Relaxed structures: ErAuCu4

The amount of Zn in ErAuCu4 was varied, by putting it in place of one Cu atom in cells of 24 and 6 atoms. In each cell the atoms and the lattice relaxed.

Zn substituting for Cu in ErAuCu4 (F-43m), 25% Zn, spin-polarized, relaxed in PBEsol:
6
Lattice="0 3.5321 3.5321 3.5255 0.0066 3.5255 3.5321 3.5321 0" pbc="T T T"
Cu 2.647 2.659 2.647
Cu 4.405 4.417 2.647
Er 3.545 7.051 3.545
Zn 4.392 2.672 4.392
Cu 2.647 4.417 4.405
Au 5.303 5.293 5.303

Zn substituting for Cu in ErAuCu4 (F-43m), 25% Zn, spin-polarized, relaxed in r2SCAN:
6
Lattice="0 3.5522 3.5522 3.5362 0.016 3.5362 3.5522 3.5522 0" pbc="T T T"
Cu 2.658 2.678 2.658
Cu 4.427 4.446 2.658
Er 3.566 7.09 3.566
Zn 4.408 2.697 4.408
Cu 2.658 4.446 4.427
Au 5.328 5.329 5.328

Zn substituting for Cu in ErAuCu4 (F-43m), 25% Zn, spin-polarized, relaxed in HSE06 (doubtful: the cells may be in different spin or electronic states, so their differences needn't come from the stated change):
6
Lattice="0 3.5896 3.5896 3.5682 0.0214 3.5682 3.5896 3.5896 0" pbc="T T T"
Cu 2.684 2.709 2.684
Cu 4.47 4.495 2.684
Er 3.605 7.164 3.605
Zn 4.447 2.733 4.447
Cu 2.684 4.495 4.47
Au 5.383 5.386 5.383
